Relaxed structures: Pd3Ni3GeSi5

In Pd3Ni3GeSi5, one Ni atom in 12 (site 2 of 3) was replaced by Fe or Pt. All runs used one cell of 48 atoms, in which the atoms and the lattice relaxed.

Fe substituting for Ni (site 2 of 3) in Pd3Ni3GeSi5 (P4mm), 1 in 12, relaxed in r2SCAN:
{"group": "I4mm", "cell": {"a": 6.526, "c": 29.405}, "sites": [["Fe", "2a", 0, 0, 0.6926], ["Ge", "8c", 0.25, 0.25, 0.3875], ["Ni", "2a", 0, 0, 0.1935], ["Ni", "2a", 0, 0, 0.3595], ["Ni", "2a", 0, 0, 0.8594], ["Ni", "4b", 0, 0.5, 0.1925], ["Ni", "4b", 0, 0.5, 0.3593], ["Ni", "8c", 0.2457, 0.2457, 0.1417], ["Pd", "2a", 0, 0, 0.0312], ["Pd", "2a", 0, 0, 0.5323], ["Pd", "4b", 0, 0.5, 0.0314], ["Pd", "8c", 0.2495, 0.2495, 0.4739], ["Pd", "8c", 0.2498, 0.2498, 0.803], ["Si", "2a", 0, 0, 0.1153], ["Si", "2a", 0, 0, 0.2709], ["Si", "2a", 0, 0, 0.4407], ["Si", "2a", 0, 0, 0.6163], ["Si", "2a", 0, 0, 0.7696], ["Si", "2a", 0, 0, 0.9406], ["Si", "4b", 0, 0.5, 0.115], ["Si", "4b", 0, 0.5, 0.2714], ["Si", "4b", 0, 0.5, 0.4409], ["Si", "8c", 0.2422, 0.2422, 0.7193], ["Si", "8c", 0.2493, 0.2493, 0.0639]]}

Fe substituting for Ni (site 2 of 3) in Pd3Ni3GeSi5 (P4mm), 1 in 12, relaxed in PBEsol:
{"group": "I4mm", "cell": {"a": 6.484, "c": 29.441}, "sites": [["Fe", "2a", 0, 0, 0.6927], ["Ge", "8c", 0.25, 0.25, 0.3875], ["Ni", "2a", 0, 0, 0.1935], ["Ni", "2a", 0, 0, 0.359], ["Ni", "2a", 0, 0, 0.8589], ["Ni", "4b", 0, 0.5, 0.1925], ["Ni", "4b", 0, 0.5, 0.3589], ["Ni", "8c", 0.2456, 0.2456, 0.1417], ["Pd", "2a", 0, 0, 0.031], ["Pd", "2a", 0, 0, 0.5321], ["Pd", "4b", 0, 0.5, 0.0312], ["Pd", "8c", 0.2495, 0.2495, 0.474], ["Pd", "8c", 0.2497, 0.2497, 0.8033], ["Si", "2a", 0, 0, 0.1152], ["Si", "2a", 0, 0, 0.2711], ["Si", "2a", 0, 0, 0.4408], ["Si", "2a", 0, 0, 0.6163], ["Si", "2a", 0, 0, 0.77], ["Si", "2a", 0, 0, 0.9408], ["Si", "4b", 0, 0.5, 0.115], ["Si", "4b", 0, 0.5, 0.2716], ["Si", "4b", 0, 0.5, 0.441], ["Si", "8c", 0.2431, 0.2431, 0.7193], ["Si", "8c", 0.2494, 0.2494, 0.0637]]}

Pt substituting for Ni (site 2 of 3) in Pd3Ni3GeSi5 (P4mm), 1 in 12, relaxed in r2SCAN:
{"group": "I4mm", "cell": {"a": 6.573, "c": 29.363}, "sites": [["Ge", "8c", 0.2497, 0.2497, 0.3878], ["Ni", "2a", 0, 0, 0.1924], ["Ni", "2a", 0, 0, 0.3595], ["Ni", "2a", 0, 0, 0.8593], ["Ni", "4b", 0, 0.5, 0.1925], ["Ni", "4b", 0, 0.5, 0.3594], ["Ni", "8c", 0.2456, 0.2456, 0.1415], ["Pd", "2a", 0, 0, 0.031], ["Pd", "2a", 0, 0, 0.5304], ["Pd", "4b", 0, 0.5, 0.0312], ["Pd", "8c", 0.2485, 0.2485, 0.3031], ["Pd", "8c", 0.2497, 0.2497, 0.9739], ["Pt", "2a", 0, 0, 0.6932], ["Si", "2a", 0, 0, 0.1144], ["Si", "2a", 0, 0, 0.272], ["Si", "2a", 0, 0, 0.4407], ["Si", "2a", 0, 0, 0.6125], ["Si", "2a", 0, 0, 0.7762], ["Si", "2a", 0, 0, 0.9408], ["Si", "4b", 0, 0.5, 0.1146], ["Si", "4b", 0, 0.5, 0.2711], ["Si", "4b", 0, 0.5, 0.4408], ["Si", "8c", 0.2428, 0.2428, 0.2198], ["Si", "8c", 0.2495, 0.2495, 0.0634]]}

Pt substituting for Ni (site 2 of 3) in Pd3Ni3GeSi5 (P4mm), 1 in 12, relaxed in PBEsol:
{"group": "I4mm", "cell": {"a": 6.528, "c": 29.403}, "sites": [["Ge", "8c", 0.2498, 0.2498, 0.3878], ["Ni", "2a", 0, 0, 0.1925], ["Ni", "2a", 0, 0, 0.3592], ["Ni", "2a", 0, 0, 0.859], ["Ni", "4b", 0, 0.5, 0.1926], ["Ni", "4b", 0, 0.5, 0.359], ["Ni", "8c", 0.2456, 0.2456, 0.1415], ["Pd", "2a", 0, 0, 0.0308], ["Pd", "2a", 0, 0, 0.5302], ["Pd", "4b", 0, 0.5, 0.031], ["Pd", "8c", 0.2486, 0.2486, 0.3034], ["Pd", "8c", 0.2497, 0.2497, 0.9741], ["Pt", "2a", 0, 0, 0.693], ["Si", "2a", 0, 0, 0.1143], ["Si", "2a", 0, 0, 0.2724], ["Si", "2a", 0, 0, 0.4409], ["Si", "2a", 0, 0, 0.6123], ["Si", "2a", 0, 0, 0.7761], ["Si", "2a", 0, 0, 0.9409], ["Si", "4b", 0, 0.5, 0.1146], ["Si", "4b", 0, 0.5, 0.2714], ["Si", "4b", 0, 0.5, 0.4409], ["Si", "8c", 0.2428, 0.2428, 0.22], ["Si", "8c", 0.2495, 0.2495, 0.0631]]}
